Relaxed structures from a DFT study of Be on Hf's site in HfO2 (Pca21)

They can include metastable forms and reference structures, such as a clean host or a free molecule. Learned potentials proposed many of the starting structures, and made any amorphous part.

A periodic cell (BeHf63O128, charge -2), relaxed in r2SCAN:
192
Lattice="0 10.0601 10.1175 0 10.0601 -10.1175 -10.4923 10.0601 0" pbc="T T T"
O -3.821 14.907 -8.859
O -6.443 15.262 -8.862
O -1.339 10.207 -8.813
O -9.034 19.835 -8.776
O -1.938 12.953 -8.256
O -7.137 17.912 -8.293
Hf -0.176 8.951 -7.663
Hf -2.77 11.198 -7.63
Hf -5.414 13.909 -7.588
Hf -8.052 16.27 -7.584
O -1.404 10.268 -6.304
O -4.047 14.903 -6.329
O -6.669 15.27 -6.324
O -9.307 19.957 -6.313
O -0.706 7.893 -5.777
O -3.326 12.227 -5.765
O -5.949 12.912 -5.776
O -0.702 12.926 -5.776
O -8.573 17.263 -5.769
O -3.34 17.268 -5.79
O -5.955 17.955 -5.77
O -8.604 22.319 -5.823
Hf -2.433 8.881 -5.066
Hf -5.06 11.229 -5.062
Hf -2.458 13.908 -5.059
Hf -10.33 16.277 -5.06
Hf -5.077 16.267 -5.06
Hf -7.708 18.957 -5.07
Hf -10.327 21.296 -5.055
Hf -7.697 13.907 -5.041
O -1.2 5.211 -3.786
O -3.823 9.873 -3.804
O -6.448 10.237 -3.799
O -1.205 10.243 -3.787
O -9.071 14.907 -3.791
O -3.828 14.907 -3.8
O -6.451 15.279 -3.797
O -1.2 15.262 -3.792
O -9.077 19.939 -3.796
O -3.836 19.919 -3.804
O -6.459 20.312 -3.806
O -9.073 24.969 -3.791
O -1.917 12.909 -3.252
O -9.79 17.267 -3.25
O -4.551 17.262 -3.25
O -1.905 17.907 -3.307
O -7.175 17.953 -3.255
O -7.176 22.975 -3.26
O -1.919 7.882 -3.246
O -4.538 12.231 -3.248
O -7.165 12.913 -3.232
O -9.788 22.299 -3.25
Hf -0.166 3.84 -2.5
Hf -2.795 6.196 -2.518
Hf -5.423 8.889 -2.524
Hf -0.177 8.883 -2.528
Hf -8.095 11.208 -2.474
Hf -2.796 11.23 -2.533
Hf -5.423 13.911 -2.534
Hf -0.175 13.921 -2.525
Hf -8.044 16.267 -2.534
Hf -2.792 16.275 -2.526
Hf -5.428 18.947 -2.533
Hf -8.049 21.299 -2.528
O -1.555 20.148 -1.387
O -1.422 5.218 -1.254
O -4.025 9.865 -1.272
O -1.419 10.246 -1.27
O -6.611 10.3 -1.26
O -9.275 14.928 -1.269
O -4.041 14.894 -1.265
O -6.65 15.297 -1.272
O -1.425 15.266 -1.268
O -9.301 19.937 -1.273
O -4.113 19.963 -1.276
O -6.695 20.301 -1.275
O -9.292 24.945 -1.262
O -3.331 7.204 -0.722
O -5.955 7.891 -0.735
O -0.709 7.887 -0.722
O -3.33 12.23 -0.724
O -8.621 12.281 -0.692
O -5.945 12.934 -0.713
O -0.713 12.908 -0.725
O -8.583 17.276 -0.732
O -3.338 17.27 -0.736
O -5.962 17.949 -0.719
O -0.695 17.917 -0.708
O -8.58 22.293 -0.718
O -3.318 22.285 -0.712
O -5.962 22.972 -0.739
O -8.546 27.26 -0.667
O -0.635 2.905 -0.637
Hf -2.424 3.82 0.026
Hf -5.081 6.21 -0.001
Hf -7.746 8.922 -0.011
Hf -2.456 8.886 -0.003
Hf -5.075 11.229 -0.007
Hf -7.653 13.946 0.01
Hf -2.453 13.914 0.003
Hf -10.319 16.265 0.003
Hf -5.054 16.278 -0.004
Hf -7.707 18.948 -0.004
Hf -2.432 18.982 0.017
Hf -10.326 21.295 -0.003
Hf -5.093 21.295 0
Hf -7.697 23.982 0
Hf -10.314 26.323 0.026
Be -9.994 12.226 0.118
O -9.087 19.934 1.248
O -3.899 19.908 1.247
O -1.191 5.231 1.28
O -3.837 9.874 1.253
O -6.456 10.248 1.254
O -1.215 10.247 1.25
O -9.056 14.934 1.258
O -3.825 14.9 1.263
O -1.202 15.244 1.266
O -6.439 15.288 1.265
O -6.48 20.315 1.255
O -9.069 24.939 1.276
O -9.771 12.315 1.698
O -4.534 7.207 1.802
O -1.921 7.886 1.799
O -4.54 12.235 1.812
O -7.147 12.916 1.796
O -1.919 12.903 1.81
O -9.783 17.279 1.8
O -4.545 17.255 1.818
O -1.898 17.887 1.799
O -7.168 17.952 1.804
O -9.793 22.287 1.806
O -4.538 22.292 1.798
O -7.158 22.968 1.801
O -9.797 27.298 1.83
Hf -0.178 3.865 2.549
Hf -2.798 6.202 2.529
Hf -5.439 8.88 2.524
Hf -0.179 8.891 2.518
Hf -8.088 11.213 2.474
Hf -2.806 11.229 2.531
Hf -5.423 13.912 2.535
Hf -0.171 13.91 2.541
Hf -8.045 16.278 2.542
Hf -2.791 16.259 2.537
Hf -5.421 18.95 2.518
Hf -8.045 21.293 2.521
O -1.432 5.228 3.807
O -4.052 9.879 3.784
O -1.418 10.244 3.772
O -6.686 10.25 3.773
O -9.3 14.929 3.799
O -4.05 14.894 3.804
O -6.673 15.275 3.791
O -1.424 15.269 3.801
O -9.285 19.935 3.765
O -4.025 19.922 3.779
O -6.655 20.31 3.784
O -9.299 24.963 3.804
O -0.704 7.886 4.31
O -3.328 12.232 4.343
O -5.96 12.917 4.341
O -0.713 12.915 4.344
O -8.577 17.278 4.344
O -3.327 17.258 4.345
O -5.95 17.944 4.331
O -8.574 22.304 4.315
Hf -10.315 21.286 5.049
Hf -2.44 8.88 5.062
Hf -5.081 11.234 5.054
Hf -7.709 13.915 5.057
Hf -2.446 13.909 5.08
Hf -10.327 16.288 5.089
Hf -5.074 16.268 5.065
Hf -7.692 18.961 5.065
O -1.203 10.255 6.285
O -3.825 14.905 6.325
O -6.448 15.275 6.317
O -9.076 19.975 6.269
O -4.556 12.238 6.852
O -1.917 12.92 6.903
O -9.786 17.273 6.885
O -4.539 17.265 6.869
O -7.161 17.943 6.859
O -9.786 22.306 6.852
Hf -2.795 11.207 7.594
Hf -5.419 13.918 7.585
Hf -8.053 16.279 7.608
Hf -0.166 8.936 7.661
O -9.114 19.766 8.747
O -4.049 14.905 8.847
O -6.663 15.27 8.845

A periodic cell (BeHf63O128), relaxed in r2SCAN:
192
Lattice="0 10.0601 10.1175 0 10.0601 -10.1175 -10.4923 10.0601 0" pbc="T T T"
O -1.158 10.331 -8.887
O -3.889 14.943 -8.808
O -6.471 15.285 -8.841
O -1.888 12.933 -8.34
O -7.19 17.968 -8.284
Hf -0.167 8.911 -7.621
Hf -2.763 11.229 -7.61
Hf -5.444 13.919 -7.56
Hf -8.047 16.275 -7.573
O -1.402 10.251 -6.337
O -4.057 14.908 -6.306
O -6.681 15.259 -6.309
O -9.265 19.909 -6.331
O -0.699 7.891 -5.785
O -3.327 12.234 -5.794
O -5.952 12.903 -5.777
O -8.571 17.249 -5.752
O -3.343 17.27 -5.768
O -5.958 17.941 -5.773
O -0.715 12.93 -5.733
O -8.543 22.272 -5.703
Hf -2.436 8.882 -5.065
Hf -5.06 11.226 -5.059
Hf -10.325 16.279 -5.059
Hf -7.698 18.945 -5.057
Hf -10.307 21.293 -5.067
Hf -7.699 13.882 -5.04
Hf -2.466 13.91 -5.032
Hf -5.086 16.262 -5.034
O -1.165 5.2 -3.758
O -3.829 9.863 -3.802
O -6.457 10.227 -3.806
O -1.207 10.234 -3.805
O -9.075 14.882 -3.776
O -3.838 14.9 -3.776
O -6.461 15.265 -3.78
O -1.203 15.253 -3.78
O -9.083 19.92 -3.799
O -3.829 19.912 -3.798
O -6.452 20.305 -3.792
O -9.064 24.962 -3.771
O -1.915 7.85 -3.265
O -1.9 17.897 -3.304
O -4.54 12.222 -3.25
O -7.155 12.887 -3.248
O -1.931 12.903 -3.232
O -9.779 17.251 -3.244
O -4.551 17.258 -3.235
O -7.167 17.944 -3.24
O -9.8 22.278 -3.234
O -7.159 22.972 -3.225
Hf -0.073 3.824 -2.586
Hf -8.071 11.133 -2.566
Hf -2.77 6.174 -2.484
Hf -5.414 8.877 -2.532
Hf -0.179 8.873 -2.54
Hf -2.798 11.222 -2.523
Hf -5.442 13.895 -2.518
Hf -0.177 13.902 -2.514
Hf -8.038 16.274 -2.519
Hf -2.791 16.267 -2.522
Hf -5.419 18.95 -2.519
Hf -8.05 21.285 -2.53
O -1.548 20.135 -1.395
O -4.026 9.844 -1.264
O -1.419 10.213 -1.273
O -6.614 10.297 -1.267
O -6.662 15.289 -1.254
O -1.429 15.262 -1.253
O -9.302 19.91 -1.271
O -4.097 19.97 -1.261
O -6.69 20.3 -1.265
O -9.296 24.938 -1.25
O -1.401 4.905 -1.219
O -9.289 14.886 -1.245
O -4.056 14.889 -1.245
O -0.747 7.793 -0.768
O -8.697 12.292 -0.765
O -3.312 7.157 -0.691
O -5.968 7.906 -0.737
O -3.361 12.234 -0.724
O -6.045 12.897 -0.705
O -0.726 12.897 -0.715
O -8.582 17.245 -0.705
O -3.329 17.281 -0.731
O -5.957 17.943 -0.712
O -0.688 17.919 -0.699
O -8.572 22.283 -0.717
O -3.203 22.303 -0.715
O -5.927 22.972 -0.714
O -8.542 27.264 -0.658
O -10.183 12.265 -0.587
Hf -5.127 6.24 0.011
Hf -7.75 8.941 -0.023
Hf -2.463 8.879 0.002
Hf -5.083 11.22 -0.003
Hf -2.459 13.912 0.013
Hf -7.682 13.983 0.042
Hf -10.325 16.237 0.029
Hf -5.054 16.275 0.005
Hf -7.696 18.933 0
Hf -2.423 18.966 -0.005
Hf -10.318 21.287 -0.006
Hf -5.067 21.296 0.01
Hf -7.704 23.974 0.007
Hf -10.309 26.315 0.018
Hf -2.611 3.903 0.124
Be -10.31 11.222 0.824
O -9.13 9.984 1.213
O -1.209 10.233 1.239
O -9.071 19.93 1.241
O -1.253 5.246 1.281
O -3.841 9.88 1.254
O -6.473 10.254 1.263
O -9.102 14.887 1.296
O -3.829 14.909 1.282
O -6.462 15.289 1.268
O -1.208 15.276 1.284
O -3.808 19.95 1.261
O -6.429 20.303 1.253
O -9.075 24.947 1.286
O -4.556 7.228 1.81
O -1.928 7.898 1.81
O -4.554 12.239 1.814
O -7.186 12.934 1.821
O -1.92 12.909 1.813
O -9.788 17.258 1.795
O -4.526 17.267 1.808
O -7.165 17.951 1.828
O -1.906 17.973 1.829
O -9.789 22.285 1.802
O -4.494 22.343 1.775
O -7.148 22.964 1.8
O -9.784 27.33 1.823
O -9.828 12.192 2.044
Hf -5.443 8.896 2.537
Hf -0.174 8.885 2.517
Hf -2.805 11.232 2.531
Hf -0.17 13.909 2.542
Hf -2.783 16.274 2.544
Hf -5.4 18.944 2.529
Hf -8.037 21.283 2.512
Hf -0.188 3.877 2.585
Hf -2.81 6.242 2.572
Hf -8.037 11.24 2.553
Hf -5.417 13.919 2.553
Hf -8.046 16.27 2.56
O -9.271 19.92 3.744
O -1.439 5.215 3.814
O -4.041 9.88 3.788
O -6.654 10.249 3.803
O -1.409 10.24 3.761
O -9.293 14.911 3.827
O -4.037 14.9 3.817
O -6.662 15.278 3.802
O -1.425 15.272 3.82
O -4.022 19.934 3.782
O -6.647 20.303 3.78
O -9.301 24.964 3.81
O -0.701 7.874 4.308
O -5.943 12.915 4.345
O -0.702 12.915 4.342
O -8.577 17.261 4.342
O -3.324 17.264 4.342
O -5.93 17.936 4.335
O -8.567 22.29 4.289
O -3.314 12.229 4.351
Hf -7.679 18.934 5.039
Hf -10.311 21.267 5.016
Hf -2.431 8.883 5.066
Hf -5.068 11.23 5.07
Hf -7.69 13.918 5.089
Hf -2.43 13.897 5.092
Hf -10.327 16.278 5.109
Hf -5.057 16.261 5.084
O -9.079 19.932 6.231
O -1.192 10.243 6.276
O -6.428 15.263 6.331
O -3.787 14.896 6.359
O -7.141 17.926 6.844
O -9.728 22.283 6.78
O -4.525 12.239 6.865
O -1.834 12.884 6.912
O -4.506 17.241 6.902
O -9.783 17.26 6.894
Hf -0.166 8.922 7.648
Hf -2.771 11.202 7.579
Hf -5.414 13.906 7.599
Hf -8.049 16.278 7.62
O -9.088 19.742 8.702
O -4.078 14.915 8.891
O -6.672 15.263 8.861

A periodic cell (BeHf63O128, charge +2), relaxed in r2SCAN:
192
Lattice="0 10.0601 10.1175 0 10.0601 -10.1175 -10.4923 10.0601 0" pbc="T T T"
O -0.986 10.101 -9.016
O -3.874 14.94 -8.804
O -6.459 15.266 -8.84
O -9.012 19.896 -8.812
O -1.813 12.895 -8.403
O -7.136 17.928 -8.303
Hf -0.14 8.852 -7.58
Hf -2.757 11.269 -7.588
Hf -5.434 13.92 -7.551
Hf -8.035 16.246 -7.588
O -1.399 10.247 -6.387
O -4.048 14.912 -6.3
O -6.666 15.271 -6.305
O -9.259 19.951 -6.322
O -0.732 12.896 -5.852
O -8.623 22.349 -5.905
O -0.707 7.902 -5.755
O -3.34 12.242 -5.816
O -5.958 12.909 -5.76
O -8.578 17.274 -5.787
O -3.345 17.278 -5.77
O -5.951 17.945 -5.763
Hf -2.454 8.89 -5.071
Hf -10.31 16.293 -5.089
Hf -10.317 21.293 -5.076
Hf -5.073 11.222 -5.05
Hf -7.687 13.898 -5.046
Hf -2.469 13.911 -5.039
Hf -5.081 16.265 -5.025
Hf -7.692 18.942 -5.043
O -1.209 5.274 -3.799
O -3.844 9.866 -3.798
O -1.214 10.241 -3.828
O -6.476 10.262 -3.775
O -9.085 14.908 -3.811
O -3.834 14.895 -3.779
O -6.464 15.249 -3.777
O -1.203 15.243 -3.797
O -9.081 19.929 -3.797
O -3.823 19.918 -3.788
O -6.449 20.3 -3.786
O -9.067 24.962 -3.786
O -4.545 12.231 -3.253
O -1.915 12.885 -3.273
O -1.896 17.899 -3.304
O -9.773 22.298 -3.297
O -7.162 22.959 -3.263
O -1.935 7.883 -3.248
O -7.207 12.892 -3.199
O -9.779 17.248 -3.243
O -4.547 17.253 -3.228
O -7.165 17.937 -3.243
Hf -0.114 3.947 -2.678
Hf -2.797 6.204 -2.493
Hf -5.421 8.886 -2.529
Hf -0.186 8.877 -2.545
Hf -8.076 11.177 -2.501
Hf -2.8 11.222 -2.524
Hf -5.431 13.898 -2.512
Hf -0.171 13.896 -2.525
Hf -8.028 16.279 -2.521
Hf -2.788 16.258 -2.522
Hf -5.41 18.952 -2.509
Hf -8.042 21.28 -2.522
O -1.553 20.149 -1.384
O -4.051 9.859 -1.259
O -1.424 10.209 -1.278
O -1.424 15.242 -1.267
O -6.63 15.317 -1.252
O -9.305 19.904 -1.257
O -4.094 19.969 -1.252
O -6.691 20.299 -1.255
O -9.287 24.94 -1.266
O -1.377 4.881 -1.23
O -6.692 10.241 -1.249
O -9.28 14.822 -1.248
O -4.048 14.874 -1.247
O -0.74 7.79 -0.771
O -3.304 7.153 -0.685
O -5.935 7.89 -0.726
O -3.36 12.233 -0.729
O -6.062 12.881 -0.721
O -0.723 12.88 -0.734
O -8.568 17.225 -0.703
O -3.323 17.261 -0.736
O -0.704 17.882 -0.73
O -5.954 17.951 -0.704
O -8.577 22.286 -0.728
O -3.204 22.311 -0.727
O -5.928 22.964 -0.725
O -8.556 27.298 -0.703
O -8.582 12.234 -0.42
Hf -5.114 6.215 0.013
Hf -7.679 8.848 0.015
Hf -2.454 8.877 0.006
Hf -5.068 11.229 0.013
Hf -2.453 13.907 0.015
Hf -10.301 16.253 0.022
Hf -5.033 16.289 0.002
Hf -7.688 18.937 0.015
Hf -2.421 18.944 0.013
Hf -10.312 21.287 0.008
Hf -5.059 21.294 0.015
Hf -7.696 23.959 0.007
Hf -10.318 26.29 0.003
Hf -2.617 3.9 0.109
Hf -7.613 14.06 0.083
Be -10.127 10.343 0.229
O -9.905 12.091 0.257
O -1.194 10.233 1.246
O -1.25 5.263 1.276
O -3.818 9.876 1.26
O -6.421 10.237 1.284
O -9.09 14.914 1.302
O -3.825 14.906 1.283
O -6.44 15.307 1.289
O -1.199 15.259 1.267
O -9.052 19.937 1.278
O -3.748 19.985 1.275
O -6.404 20.3 1.269
O -9.067 24.931 1.269
O -9.7 12.295 1.683
O -4.537 7.22 1.808
O -1.915 7.911 1.82
O -4.528 12.24 1.804
O -7.131 12.933 1.839
O -1.902 12.904 1.82
O -9.786 17.274 1.794
O -4.519 17.285 1.802
O -1.9 17.929 1.846
O -7.159 17.96 1.84
O -9.778 22.283 1.824
O -4.471 22.366 1.768
O -7.141 22.956 1.817
O -9.77 27.291 1.81
Hf -0.161 8.902 2.537
Hf -7.941 11.192 2.538
Hf -2.787 11.23 2.532
Hf -0.162 13.91 2.54
Hf -2.785 16.263 2.547
Hf -5.395 18.944 2.55
Hf -8.035 21.291 2.549
Hf -0.218 3.977 2.577
Hf -2.815 6.265 2.568
Hf -5.397 8.878 2.556
Hf -5.399 13.91 2.568
Hf -8.044 16.305 2.586
O -1.434 5.216 3.797
O -4.024 9.882 3.797
O -6.643 10.245 3.811
O -1.392 10.266 3.78
O -4.038 14.902 3.828
O -9.314 14.951 3.822
O -6.67 15.275 3.811
O -1.411 15.273 3.802
O -9.277 19.932 3.82
O -4.024 19.944 3.79
O -6.648 20.308 3.804
O -9.274 24.961 3.795
O -0.709 7.882 4.313
O -3.319 12.24 4.342
O -5.956 12.902 4.354
O -0.682 12.939 4.388
O -8.576 17.286 4.358
O -3.335 17.265 4.35
O -5.946 17.949 4.357
O -8.573 22.285 4.364
Hf -2.433 8.895 5.062
Hf -5.056 11.234 5.087
Hf -7.704 13.915 5.065
Hf -2.455 13.912 5.076
Hf -10.327 16.3 5.12
Hf -5.067 16.264 5.087
Hf -7.687 18.955 5.077
Hf -10.325 21.294 5.074
O -1.197 10.242 6.289
O -6.447 15.269 6.332
O -3.81 14.902 6.358
O -9.075 19.935 6.366
O -4.524 12.241 6.865
O -1.85 12.918 6.893
O -4.519 17.247 6.907
O -9.775 17.265 6.89
O -7.148 17.941 6.873
O -9.791 22.289 6.969
Hf -0.202 8.899 7.632
Hf -2.773 11.22 7.582
Hf -5.422 13.907 7.59
Hf -8.041 16.257 7.599
O -4.074 14.911 8.887
O -6.672 15.264 8.863
O -9.346 19.924 8.963

A periodic cell (BeHf63O128, charge -1, atomic moments summing to 0.8 μB), relaxed in r2SCAN:
192
Lattice="0 10.0601 10.1175 0 10.0601 -10.1175 -10.4923 10.0601 0" pbc="T T T"
O -1.238 10.384 -8.91
O -6.445 15.264 -8.859
O -3.812 14.888 -8.845
O -9.03 19.823 -8.772
O -1.829 12.831 -8.382
O -7.137 17.91 -8.293
Hf -0.145 8.955 -7.665
Hf -2.824 11.191 -7.593
Hf -5.421 13.919 -7.585
Hf -8.054 16.275 -7.573
O -1.414 10.251 -6.344
O -4.051 14.907 -6.32
O -6.669 15.275 -6.321
O -9.31 19.951 -6.306
O -0.696 7.886 -5.777
O -3.33 12.24 -5.793
O -5.949 12.912 -5.798
O -0.72 12.932 -5.764
O -8.573 17.258 -5.756
O -3.341 17.27 -5.783
O -5.957 17.959 -5.767
O -8.597 22.315 -5.789
Hf -2.422 8.875 -5.069
Hf -5.072 11.242 -5.058
Hf -5.08 16.274 -5.058
Hf -7.713 18.957 -5.068
Hf -10.326 21.306 -5.06
Hf -7.703 13.909 -5.044
Hf -2.462 13.915 -5.041
Hf -10.333 16.262 -5.034
O -1.184 5.179 -3.759
O -3.82 9.874 -3.806
O -6.443 10.221 -3.811
O -1.208 10.245 -3.805
O -9.061 14.889 -3.759
O -3.838 14.907 -3.79
O -6.452 15.282 -3.794
O -1.207 15.26 -3.781
O -9.084 19.936 -3.793
O -3.841 19.915 -3.803
O -6.465 20.308 -3.806
O -9.071 24.973 -3.769
O -1.91 7.872 -3.258
O -4.531 12.236 -3.258
O -7.119 12.881 -3.302
O -1.899 17.901 -3.306
O -1.921 12.908 -3.246
O -9.79 17.262 -3.234
O -4.551 17.262 -3.245
O -7.18 17.946 -3.248
O -9.796 22.297 -3.246
O -7.176 22.975 -3.248
Hf -8.024 11.15 -2.562
Hf -5.435 13.919 -2.552
Hf -2.78 6.186 -2.525
Hf -5.402 8.866 -2.528
Hf -0.175 8.889 -2.535
Hf -2.796 11.226 -2.535
Hf -0.176 13.917 -2.512
Hf -8.054 16.266 -2.524
Hf -2.793 16.277 -2.528
Hf -5.437 18.945 -2.533
Hf -8.054 21.297 -2.528
Hf -0.165 3.756 -2.424
O -1.57 20.137 -1.398
O -4.006 9.847 -1.274
O -1.416 10.246 -1.275
O -6.574 10.268 -1.285
O -4.063 14.888 -1.254
O -6.661 15.289 -1.264
O -1.434 15.272 -1.258
O -9.301 19.93 -1.271
O -4.119 19.952 -1.266
O -6.697 20.303 -1.273
O -1.418 5.19 -1.242
O -9.29 14.895 -1.212
O -9.297 24.947 -1.248
O -8.28 12.296 -0.813
O -3.321 7.191 -0.722
O -5.949 7.877 -0.739
O -0.712 7.879 -0.728
O -3.366 12.243 -0.73
O -6.009 12.903 -0.712
O -0.73 12.909 -0.717
O -8.587 17.258 -0.708
O -3.332 17.278 -0.737
O -5.967 17.946 -0.717
O -0.69 17.932 -0.69
O -8.588 22.295 -0.72
O -3.341 22.291 -0.73
O -5.968 22.971 -0.735
O -8.548 27.269 -0.662
O -0.675 2.792 -0.571
Hf -2.449 3.847 -0.008
Hf -5.082 6.209 0.003
Hf -7.743 8.931 -0.019
Hf -2.452 8.88 -0.006
Hf -5.066 11.188 -0.006
Hf -2.463 13.92 0.012
Hf -10.335 16.273 0.027
Hf -5.056 16.281 -0.002
Hf -7.709 18.948 -0.005
Hf -2.441 18.974 -0.008
Hf -10.327 21.297 -0.001
Hf -5.093 21.302 -0.003
Hf -7.702 23.982 0.005
Hf -10.311 26.326 0.028
Hf -7.697 14.022 0.069
Be -0.575 1.817 0.801
O -1.221 10.25 1.248
O -6.463 10.25 1.246
O -9.085 19.939 1.245
O -1.208 5.213 1.295
O -3.843 9.873 1.251
O -9.077 14.942 1.321
O -3.823 14.92 1.268
O -6.437 15.303 1.275
O -1.213 15.278 1.28
O -3.858 19.921 1.259
O -6.465 20.31 1.255
O -9.075 24.946 1.286
O -4.535 7.203 1.805
O -1.92 7.882 1.794
O -4.553 12.24 1.802
O -9.849 12.259 1.83
O -7.183 12.941 1.829
O -1.925 12.914 1.812
O -9.789 17.283 1.814
O -4.529 17.273 1.805
O -7.17 17.96 1.815
O -1.904 17.994 1.815
O -9.796 22.294 1.808
O -4.521 22.306 1.799
O -7.155 22.967 1.797
O -9.804 27.302 1.843
Hf -2.805 6.208 2.537
Hf -5.45 8.881 2.528
Hf -0.185 8.9 2.519
Hf -8.109 11.225 2.475
Hf -2.811 11.236 2.534
Hf -5.423 13.911 2.549
Hf -0.175 13.917 2.546
Hf -2.781 16.288 2.536
Hf -5.421 18.95 2.52
Hf -8.047 21.297 2.521
Hf -0.148 3.912 2.595
Hf -8.042 16.303 2.576
O -1.44 5.219 3.813
O -4.054 9.882 3.781
O -1.421 10.246 3.771
O -6.694 10.251 3.768
O -9.299 14.941 3.84
O -4.041 14.909 3.795
O -6.674 15.277 3.801
O -1.428 15.276 3.811
O -9.287 19.937 3.754
O -4.041 19.932 3.786
O -6.659 20.31 3.782
O -9.305 24.961 3.818
O -0.707 7.886 4.311
O -3.33 12.235 4.341
O -5.954 12.922 4.348
O -0.71 12.91 4.343
O -3.328 17.268 4.335
O -5.95 17.932 4.317
O -8.576 22.298 4.319
O -8.584 17.278 4.358
Hf -7.685 18.949 5.049
Hf -10.317 21.279 5.045
Hf -2.44 8.884 5.066
Hf -5.086 11.231 5.053
Hf -7.705 13.915 5.076
Hf -2.433 13.908 5.086
Hf -10.336 16.304 5.123
Hf -5.069 16.257 5.064
O -9.079 19.939 6.242
O -1.199 10.251 6.284
O -3.816 14.897 6.324
O -6.44 15.271 6.325
O -4.559 12.233 6.847
O -1.907 12.901 6.91
O -4.523 17.25 6.864
O -9.788 17.275 6.905
O -7.15 17.936 6.852
O -9.756 22.273 6.878
Hf -2.808 11.204 7.591
Hf -5.419 13.91 7.588
Hf -8.046 16.28 7.619
Hf -0.155 8.952 7.67
O -9.089 19.79 8.731
O -4.045 14.902 8.849
O -6.663 15.266 8.851
